Crystal record: Zr2SnHfO8 (I-42m)

Zr2SnHfO8 was modelled from Zr3GeO8 (I-42m) by replacing 33.3% of the Zr by Sn in an ordered pattern, then replacing Ge by Hf.

How was it computed?
PBE: plane-wave DFT (our DFT code), gave the structure
HSE06: hybrid DFT (VASP), at the PBE geometry
MACE-MPA-0: machine-learned potential, relaxed for itself
r2SCAN: meta-GGA DFT (our DFT code), relaxed for itself

Computing times, on virtual CPUs of a shared Intel Xeon (Granite Rapids) server
Method | k-points | One run
PBE (our DFT code) | 6×6×6 | 85 s on 1 CPU
r2SCAN (our DFT code) | 6×6×6 | 52 s on 1 CPU
HSE06 (VASP) | 3×3×3 | not given
MACE-MPA-0 | n/a | under 1 s on 1 CPU
One run is the wall time to compute the 12-atom cell from scratch, at fixed geometry with those k-points, plus any analysis of its bands, orbitals and charges, which differs between methods.

Where are the atoms?
{"space_group": "I-42m (No. 121)", "abc_angstrom": [5.123, 5.123, 10.635], "angles": [90, 90, 90], "sites": [["O", "8i", 0.2818, 0.2818, 0.343], ["O", "8i", 0.2621, 0.2621, 0.0947], ["Hf", "2a", 0, 0, 0], ["Sn", "2b", 0, 0, 0.5], ["Zr", "4d", 0, 0.5, 0.25]]}

Hf has 8 O at 2.15 to 2.30 Å; Zr has 8 O at 2.08 to 2.45 Å; Sn has 8 O at 2.00 to 2.64 Å.

What does the calculation predict?
Band gap (eV): PBE gives 3.63, HSE06 gives 5.27, r2SCAN gives 4.45
Formation energy (eV/atom): PBE gives −2.920, MACE-MPA-0 gives −3.089, r2SCAN gives −3.234
Volume per atom (Å³): PBE gives 11.63, MACE-MPA-0 gives 11.70, r2SCAN gives 11.33
Harmonic-mean electron mass (m_e): PBE gives 0.720, r2SCAN gives 0.760
Harmonic-mean hole mass (m_e): PBE gives 1.60, r2SCAN gives 1.64
Highest TO phonon at Γ (cm⁻¹): PBE gives 683, MACE-MPA-0 gives 696, r2SCAN gives 722

In PBE the gap is indirect; the valence edge is mainly O p.

What is known of its stability?
At 0 K, PBE finds it unstable against strain.